Relaxed structures: Ba2Zn7Cd

In Ba2Zn7Cd, every Cd atom was replaced by Ga, Ge or Tl. Each began in the structure of Ba2Zn7Cd, and the atoms and the lattice relaxed within its symmetry.

Ba2Zn7Cd (P-4m2), relaxed in optPBE-vdW (VASP):
{"group": "P-4m2", "cell": {"a": 4.617, "c": 11.204}, "sites": [["Ba", "2g", 0, 0.5, 0.2404], ["Cd", "1d", 0, 0, 0.5], ["Zn", "1a", 0, 0, 0], ["Zn", "1b", 0.5, 0.5, 0], ["Zn", "1c", 0.5, 0.5, 0.5], ["Zn", "2g", 0, 0.5, 0.6407], ["Zn", "2g", 0, 0.5, 0.8827]]}

Ba2Zn7Ga (P-4m2), relaxed in PBEsol (VASP):
{"group": "P-4m2", "cell": {"a": 4.474, "c": 10.583}, "sites": [["Ba", "2g", 0, 0.5, 0.2487], ["Ga", "1d", 0, 0, 0.5], ["Zn", "1a", 0, 0, 0], ["Zn", "1b", 0.5, 0.5, 0], ["Zn", "1c", 0.5, 0.5, 0.5], ["Zn", "2g", 0, 0.5, 0.6287], ["Zn", "2g", 0, 0.5, 0.8802]]}

Ba2Zn7Ga (P-4m2), relaxed in optPBE-vdW (VASP):
{"group": "P-4m2", "cell": {"a": 4.64, "c": 10.72}, "sites": [["Ba", "2g", 0, 0.5, 0.2499], ["Ga", "1d", 0, 0, 0.5], ["Zn", "1a", 0, 0, 0], ["Zn", "1b", 0.5, 0.5, 0], ["Zn", "1c", 0.5, 0.5, 0.5], ["Zn", "2g", 0, 0.5, 0.6281], ["Zn", "2g", 0, 0.5, 0.8796]]}

Ba2Zn7Ge (P-4m2), relaxed in PBEsol (VASP):
{"group": "P-4m2", "cell": {"a": 4.471, "c": 10.548}, "sites": [["Ba", "2g", 0, 0.5, 0.2487], ["Ge", "1d", 0, 0, 0.5], ["Zn", "1a", 0, 0, 0], ["Zn", "1b", 0.5, 0.5, 0], ["Zn", "1c", 0.5, 0.5, 0.5], ["Zn", "2g", 0, 0.5, 0.6296], ["Zn", "2g", 0, 0.5, 0.8797]]}

Ba2Zn7Ge (P-4m2), relaxed in optPBE-vdW (VASP):
{"group": "P-4m2", "cell": {"a": 4.645, "c": 10.645}, "sites": [["Ba", "2g", 0, 0.5, 0.2504], ["Ge", "1d", 0, 0, 0.5], ["Zn", "1a", 0, 0, 0], ["Zn", "1b", 0.5, 0.5, 0], ["Zn", "1c", 0.5, 0.5, 0.5], ["Zn", "2g", 0, 0.5, 0.6284], ["Zn", "2g", 0, 0.5, 0.8794]]}

Ba2Zn7Tl (P-4m2), relaxed in PBEsol (VASP):
{"group": "P-4m2", "cell": {"a": 4.538, "c": 10.798}, "sites": [["Ba", "2g", 0, 0.5, 0.2397], ["Tl", "1d", 0, 0, 0.5], ["Zn", "1a", 0, 0, 0], ["Zn", "1b", 0.5, 0.5, 0], ["Zn", "1c", 0.5, 0.5, 0.5], ["Zn", "2g", 0, 0.5, 0.6444], ["Zn", "2g", 0, 0.5, 0.8859]]}

Ba2Zn7Tl (P-4m2), relaxed in optPBE-vdW (VASP):
{"group": "P-4m2", "cell": {"a": 4.694, "c": 11.012}, "sites": [["Ba", "2g", 0, 0.5, 0.2402], ["Tl", "1d", 0, 0, 0.5], ["Zn", "1a", 0, 0, 0], ["Zn", "1b", 0.5, 0.5, 0], ["Zn", "1c", 0.5, 0.5, 0.5], ["Zn", "2g", 0, 0.5, 0.6456], ["Zn", "2g", 0, 0.5, 0.8861]]}

Ba2Zn7Ge (P-4m2), held on the lattice of Ba2Zn7Cd, relaxed in r2SCAN (VASP):
{"group": "P-4m2", "cell": {"a": 4.533, "c": 11.071}, "sites": [["Ba", "2g", 0, 0.5, 0.2504], ["Ge", "1d", 0, 0, 0.5], ["Zn", "1a", 0, 0, 0], ["Zn", "1b", 0.5, 0.5, 0], ["Zn", "1c", 0.5, 0.5, 0.5], ["Zn", "2g", 0, 0.5, 0.6247], ["Zn", "2g", 0, 0.5, 0.8815]]}

Ba2Zn7Ge (P-4m2), held on the lattice of Ba2Zn7Cd, relaxed in PBEsol (VASP):
{"group": "P-4m2", "cell": {"a": 4.478, "c": 10.915}, "sites": [["Ba", "2g", 0, 0.5, 0.2499], ["Ge", "1d", 0, 0, 0.5], ["Zn", "1a", 0, 0, 0], ["Zn", "1b", 0.5, 0.5, 0], ["Zn", "1c", 0.5, 0.5, 0.5], ["Zn", "2g", 0, 0.5, 0.6274], ["Zn", "2g", 0, 0.5, 0.8784]]}

Ba2Zn7Ge (P-4m2), held on the lattice of Ba2Zn7Cd, relaxed in optPBE-vdW (VASP):
{"group": "P-4m2", "cell": {"a": 4.617, "c": 11.212}, "sites": [["Ba", "2g", 0, 0.5, 0.2507], ["Ge", "1d", 0, 0, 0.5], ["Zn", "1a", 0, 0, 0], ["Zn", "1b", 0.5, 0.5, 0], ["Zn", "1c", 0.5, 0.5, 0.5], ["Zn", "2g", 0, 0.5, 0.627], ["Zn", "2g", 0, 0.5, 0.8778]]}
